Relaxed structures: RuSi

The crystal structure of RuSi at 4.5 GPa was changed from P213 to CsCl type, rocksalt or NiAs type. The composition was held, and the atoms and the lattice relaxed at 4.5 GPa within each structure's symmetry.

RuSi (P213), at 4.5 GPa, relaxed in r2SCAN (VASP):
{"group": "P2_13", "cell": {"a": 4.678}, "sites": [["Ru", "4a", 0.1312, 0.1312, 0.1312], ["Si", "4a", 0.1616, 0.3384, 0.6616]]}

RuSi (Pm-3m), at 4.5 GPa, relaxed in PBE (VASP):
{"group": "Pm-3m", "cell": {"a": 2.919}, "sites": [["Ru", "1a", 0, 0, 0], ["Si", "1b", 0.5, 0.5, 0.5]]}

RuSi (Pm-3m), at 4.5 GPa, relaxed in r2SCAN (VASP):
{"group": "Pm-3m", "cell": {"a": 2.901}, "sites": [["Ru", "1a", 0, 0, 0], ["Si", "1b", 0.5, 0.5, 0.5]]}

RuSi (Fm-3m), at 4.5 GPa, relaxed in PBE (VASP):
{"group": "Fm-3m", "cell": {"a": 4.848}, "sites": [["Ru", "4a", 0, 0, 0], ["Si", "4b", 0, 0, 0.5]]}

RuSi (Fm-3m), at 4.5 GPa, relaxed in r2SCAN (VASP):
{"group": "Fm-3m", "cell": {"a": 4.824}, "sites": [["Ru", "4a", 0, 0, 0], ["Si", "4b", 0, 0, 0.5]]}

RuSi (P63/mmc), at 4.5 GPa, relaxed in PBE (VASP):
{"group": "P6_3/mmc", "cell": {"a": 3.301, "c": 5.949}, "sites": [["Ru", "2a", 0, 0, 0], ["Si", "2c", "1/3", "2/3", 0.25]]}

RuSi (P63/mmc), at 4.5 GPa, relaxed in r2SCAN (VASP):
{"group": "P6_3/mmc", "cell": {"a": 3.29, "c": 5.91}, "sites": [["Ru", "2a", 0, 0, 0], ["Si", "2c", "1/3", "2/3", 0.25]]}
